Relaxed structures: Cd5STe4

In Cd5STe4, one Cd atom in 15 (site 1 of 5) was replaced by Li, In or Tl. All runs used one cell of 30 atoms, in which the atoms and the lattice relaxed.

Li substituting for Cd (site 1 of 5) in Cd5STe4 (Cm), 1 in 15, relaxed in r2SCAN (VASP):
30
Lattice="-6.7421 3.8954 -0.0031 6.7396 3.8911 0.0063 -2.2593 -1.3044 -18.6536" pbc="T T T"
Te -6.634 1.362 -17.949
Te -2.371 1.359 -17.944
Te -4.505 5.055 -17.944
Cd -2.252 1.288 -15.163
Cd 2.236 1.298 -15.16
Cd -0.014 5.184 -15.162
Te -2.259 3.888 -14.052
Te -0.011 -0.007 -14.046
Te 2.234 3.886 -14.043
Cd -0.01 -0.003 -11.24
Cd -2.253 3.891 -11.248
Cd 2.238 3.885 -11.237
Te -4.502 2.593 -10.157
Te -0.012 2.591 -10.147
Te -2.258 6.482 -10.147
Cd -4.494 2.597 -7.328
Cd -0.015 2.596 -7.318
Cd -2.256 6.477 -7.318
Te -2.257 1.285 -6.262
Te 2.23 1.295 -6.259
Te -0.001 5.192 -6.26
Cd -2.253 1.326 -3.371
Cd -4.474 5.174 -3.371
Cd -0.032 5.174 -3.369
S -0.006 -0.003 -2.783
S -2.253 3.891 -2.832
S 2.24 3.889 -2.78
Li -2.231 3.904 -0.486
Cd 0.007 0.004 -0.199
Cd 2.253 3.896 -0.196

Li substituting for Cd (site 1 of 5) in Cd5STe4 (Cm), 1 in 15, relaxed in PBEsol (VASP):
30
Lattice="-6.6725 3.8547 -0.0036 6.6704 3.8512 0.0072 -2.2381 -1.2922 -18.4878" pbc="T T T"
Te -6.558 1.352 -17.786
Te -2.368 1.352 -17.784
Te -4.463 4.98 -17.784
Cd -2.232 1.275 -15.029
Cd 2.211 1.282 -15.026
Cd -0.013 5.13 -15.023
Te -0.014 -0.006 -13.92
Te -2.237 3.847 -13.927
Te 2.211 3.843 -13.916
Cd -2.227 3.853 -11.15
Cd -0.008 -0.001 -11.141
Cd 2.218 3.846 -11.137
Te -4.453 2.567 -10.067
Te -0.01 2.566 -10.054
Te -2.232 6.415 -10.054
Cd -4.445 2.572 -7.268
Cd -0.015 2.571 -7.255
Cd -2.231 6.409 -7.255
Te -2.233 1.271 -6.204
Te 2.207 1.283 -6.2
Te 0.003 5.14 -6.2
Cd -2.23 1.304 -3.343
Cd -4.436 5.124 -3.343
Cd -0.025 5.124 -3.338
S -0.006 -0.003 -2.751
S -2.231 3.85 -2.832
S 2.217 3.848 -2.748
Li -2.221 3.856 -0.507
Cd 0.003 0.004 -0.183
Cd 2.228 3.853 -0.179

In substituting for Cd (site 1 of 5) in Cd5STe4 (Cm), 1 in 15, spin-polarized, relaxed in r2SCAN (VASP):
30
Lattice="-6.8542 3.9561 0.0002 6.8552 3.9579 -0.0004 -2.2842 -1.3188 -18.6146" pbc="T T T"
Te -2.252 1.303 -17.849
Te 2.288 1.356 -17.85
Te -0.029 5.259 -17.849
Cd -2.285 1.316 -14.986
Cd 2.282 1.321 -14.987
Cd -0.007 5.272 -14.985
Te -6.853 3.952 -14.002
Te -2.292 3.952 -13.999
Te 2.283 3.96 -14.003
Cd -6.849 3.956 -11.153
Cd 2.288 3.961 -11.153
Cd -2.285 3.957 -11.15
Te -4.568 2.638 -10.154
Te 0.004 2.639 -10.163
Te 4.573 2.641 -10.163
Cd -4.574 2.635 -7.31
Cd 0.005 2.635 -7.317
Cd 4.57 2.644 -7.318
Te -2.283 1.322 -6.318
Te -4.565 5.275 -6.318
Te -0.004 5.273 -6.318
Cd -2.283 1.286 -3.468
Cd 2.258 1.338 -3.468
Cd 0.028 5.292 -3.468
S 0.002 0.001 -2.852
S 2.288 3.958 -2.852
S -2.281 3.958 -2.849
Cd 0.001 0.001 -0.327
In -2.285 3.957 -0.305
Cd 2.287 3.958 -0.327

In substituting for Cd (site 1 of 5) in Cd5STe4 (Cm), 1 in 15, spin-polarized, relaxed in PBEsol (VASP):
30
Lattice="-6.7903 3.9193 0.0001 6.7912 3.9209 -0.0002 -2.2633 -1.3067 -18.4259" pbc="T T T"
Te -2.236 1.293 -17.674
Te 2.266 1.338 -17.674
Te -0.026 5.212 -17.673
Cd -2.268 1.308 -14.839
Cd -4.527 5.221 -14.839
Cd 0.001 5.227 -14.837
Te -0.003 0 -13.864
Te -2.265 3.919 -13.859
Te 2.263 3.918 -13.864
Cd -6.79 3.918 -11.039
Cd -2.265 3.919 -11.033
Cd 2.264 3.921 -11.039
Te -4.529 2.612 -10.051
Te 0.001 2.613 -10.056
Te 4.527 2.615 -10.056
Cd -4.533 2.609 -7.233
Cd 0.008 2.61 -7.238
Cd 4.528 2.622 -7.238
Te -0.006 5.223 -6.25
Te -2.262 1.313 -6.249
Te -4.52 5.224 -6.249
Cd -2.262 1.275 -3.419
Cd 2.237 1.324 -3.419
Cd 0.03 5.244 -3.42
S 0.002 0.001 -2.838
S -2.261 3.921 -2.807
S 2.266 3.921 -2.838
Cd 0.001 0.001 -0.34
In -2.264 3.919 -0.297
Cd 2.265 3.921 -0.34

Tl substituting for Cd (site 1 of 5) in Cd5STe4 (Cm), 1 in 15, spin-polarized, relaxed in r2SCAN (VASP):
30
Lattice="-6.8556 3.9577 -0.0007 6.856 3.9583 0.0013 -2.288 -1.321 -18.6702" pbc="T T T"
Te -2.153 1.241 -17.862
Te 2.284 1.473 -17.861
Te -0.133 5.2 -17.86
Cd -2.266 1.303 -15.02
Cd 2.281 1.344 -15.019
Cd -0.026 5.262 -15.018
Te -6.84 3.944 -14.026
Te -2.309 3.944 -14.028
Te 2.282 3.979 -14.025
Cd -6.85 3.954 -11.181
Cd -2.292 3.954 -11.184
Cd 2.285 3.965 -11.179
Te -4.57 2.639 -10.172
Te -0.001 2.639 -10.192
Te -2.286 6.595 -10.192
Cd -4.569 2.639 -7.333
Cd -0.005 2.639 -7.35
Cd -2.287 6.592 -7.35
Te -2.284 1.312 -6.349
Te 2.279 1.324 -6.348
Te -0.001 5.277 -6.349
Cd -2.284 1.315 -3.503
Cd 2.282 1.323 -3.502
Cd 0.003 5.279 -3.503
S -2.286 3.958 -2.952
S -6.855 3.957 -2.879
S 2.286 3.959 -2.878
Cd -6.854 3.957 -0.352
Cd 2.286 3.96 -0.351
Tl -2.283 3.959 -0.224

Tl substituting for Cd (site 1 of 5) in Cd5STe4 (Cm), 1 in 15, spin-polarized, relaxed in PBEsol (VASP):
30
Lattice="-6.7865 3.9172 -0.0009 6.7874 3.9187 0.0017 -2.266 -1.3083 -18.4868" pbc="T T T"
Te -2.132 1.229 -17.685
Te 2.261 1.457 -17.684
Te -0.131 5.148 -17.682
Cd -2.245 1.289 -14.874
Cd 2.257 1.329 -14.873
Cd -0.027 5.208 -14.87
Te -6.771 3.903 -13.887
Te -2.288 3.902 -13.888
Te 2.258 3.938 -13.885
Cd -6.782 3.913 -11.072
Cd -2.27 3.913 -11.074
Cd 2.261 3.924 -11.071
Te -4.525 2.611 -10.069
Te -0.002 2.612 -10.091
Te -2.263 6.528 -10.091
Cd -4.523 2.612 -7.261
Cd -0.005 2.612 -7.28
Cd -2.264 6.525 -7.28
Te -2.261 1.299 -6.285
Te 2.257 1.311 -6.284
Te -0.002 5.222 -6.285
Cd -2.261 1.302 -3.465
Cd 2.26 1.309 -3.465
Cd 0.002 5.225 -3.466
S -6.786 3.917 -2.858
S -2.263 3.917 -2.922
S 2.263 3.919 -2.856
Cd -6.783 3.918 -0.352
Cd 2.265 3.921 -0.35
Tl -2.259 3.919 -0.22
